Relaxed structures: Mg4HfSiO8

Hydrostatic pressure was applied to Mg4HfSiO8. The atoms and the lattice relaxed at each pressure.

Mg4HfSiO8 (C2/m), relaxed in r2SCAN (VASP):
{"group": "C2/m", "cell": {"a": 10.315, "b": 5.905, "c": 5.964, "beta": 125.12}, "sites": [["Hf", "2d", 0, 0.5, 0.5], ["Mg", "4e", 0.25, 0.25, 0], ["Mg", "4i", 0.1369, 0, 0.378], ["O", "4i", 0.2113, 0.5, 0.2057], ["O", "4i", 0.2377, 0.5, 0.7625], ["O", "8j", 0.0016, 0.2784, 0.7736], ["Si", "2b", 0, 0.5, 0]]}

Mg4HfSiO8 (C2/m), at 4 GPa, relaxed in r2SCAN (VASP):
{"group": "C2/m", "cell": {"a": 10.229, "b": 5.854, "c": 5.926, "beta": 125.13}, "sites": [["Hf", "2d", 0, 0.5, 0.5], ["Mg", "4e", 0.25, 0.25, 0], ["Mg", "4i", 0.1362, 0, 0.3787], ["O", "4i", 0.2126, 0.5, 0.207], ["O", "4i", 0.2387, 0.5, 0.763], ["O", "8j", 0.0018, 0.2776, 0.7744], ["Si", "2b", 0, 0.5, 0]]}

Mg4HfSiO8 (C2/m), at 4 GPa, relaxed in PBE (VASP):
{"group": "C2/m", "cell": {"a": 10.342, "b": 5.913, "c": 5.978, "beta": 125.17}, "sites": [["Hf", "2d", 0, 0.5, 0.5], ["Mg", "4e", 0.25, 0.25, 0], ["Mg", "4i", 0.137, 0, 0.3787], ["O", "4i", 0.2119, 0.5, 0.2064], ["O", "4i", 0.2381, 0.5, 0.7626], ["O", "8j", 0.0015, 0.2772, 0.7731], ["Si", "2b", 0, 0.5, 0]]}

Mg4HfSiO8 (C2/m), at 8 GPa, relaxed in r2SCAN (VASP):
{"group": "C2/m", "cell": {"a": 10.151, "b": 5.808, "c": 5.892, "beta": 125.14}, "sites": [["Hf", "2d", 0, 0.5, 0.5], ["Mg", "4e", 0.25, 0.25, 0], ["Mg", "4i", 0.1357, 0, 0.3792], ["O", "4i", 0.2138, 0.5, 0.2081], ["O", "4i", 0.2397, 0.5, 0.7636], ["O", "8j", 0.002, 0.2768, 0.7751], ["Si", "2b", 0, 0.5, 0]]}

Mg4HfSiO8 (C2/m), at 8 GPa, relaxed in PBE (VASP):
{"group": "C2/m", "cell": {"a": 10.256, "b": 5.862, "c": 5.94, "beta": 125.17}, "sites": [["Hf", "2d", 0, 0.5, 0.5], ["Mg", "4e", 0.25, 0.25, 0], ["Mg", "4i", 0.1365, 0, 0.3793], ["O", "4i", 0.2131, 0.5, 0.2077], ["O", "4i", 0.2391, 0.5, 0.7632], ["O", "8j", 0.0017, 0.2764, 0.7739], ["Si", "2b", 0, 0.5, 0]]}

Mg4HfSiO8 (C2/m), at 12 GPa, relaxed in r2SCAN (VASP):
{"group": "C2/m", "cell": {"a": 10.08, "b": 5.766, "c": 5.861, "beta": 125.14}, "sites": [["Hf", "2d", 0, 0.5, 0.5], ["Mg", "4e", 0.25, 0.25, 0], ["Mg", "4i", 0.1353, 0, 0.3798], ["O", "4i", 0.2148, 0.5, 0.2091], ["O", "4i", 0.2406, 0.5, 0.7641], ["O", "8j", 0.0022, 0.2762, 0.7757], ["Si", "2b", 0, 0.5, 0]]}

Mg4HfSiO8 (C2/m), at 12 GPa, relaxed in PBE (VASP):
{"group": "C2/m", "cell": {"a": 10.178, "b": 5.815, "c": 5.906, "beta": 125.17}, "sites": [["Hf", "2d", 0, 0.5, 0.5], ["Mg", "4e", 0.25, 0.25, 0], ["Mg", "4i", 0.136, 0, 0.38], ["O", "4i", 0.2142, 0.5, 0.2087], ["O", "4i", 0.2401, 0.5, 0.7637], ["O", "8j", 0.0019, 0.2756, 0.7747], ["Si", "2b", 0, 0.5, 0]]}

Mg4HfSiO8 (C2/m), at 16 GPa, relaxed in r2SCAN (VASP):
{"group": "C2/m", "cell": {"a": 10.013, "b": 5.728, "c": 5.833, "beta": 125.14}, "sites": [["Hf", "2d", 0, 0.5, 0.5], ["Mg", "4e", 0.25, 0.25, 0], ["Mg", "4i", 0.1349, 0, 0.3803], ["O", "4i", 0.2158, 0.5, 0.2099], ["O", "4i", 0.2414, 0.5, 0.7647], ["O", "8j", 0.0023, 0.2756, 0.7763], ["Si", "2b", 0, 0.5, 0]]}

Mg4HfSiO8 (C2/m), at 16 GPa, relaxed in PBE (VASP):
{"group": "C2/m", "cell": {"a": 10.105, "b": 5.773, "c": 5.874, "beta": 125.16}, "sites": [["Hf", "2d", 0, 0.5, 0.5], ["Mg", "4e", 0.25, 0.25, 0], ["Mg", "4i", 0.1356, 0, 0.3808], ["O", "4i", 0.2152, 0.5, 0.2095], ["O", "4i", 0.241, 0.5, 0.7641], ["O", "8j", 0.0021, 0.275, 0.7754], ["Si", "2b", 0, 0.5, 0]]}
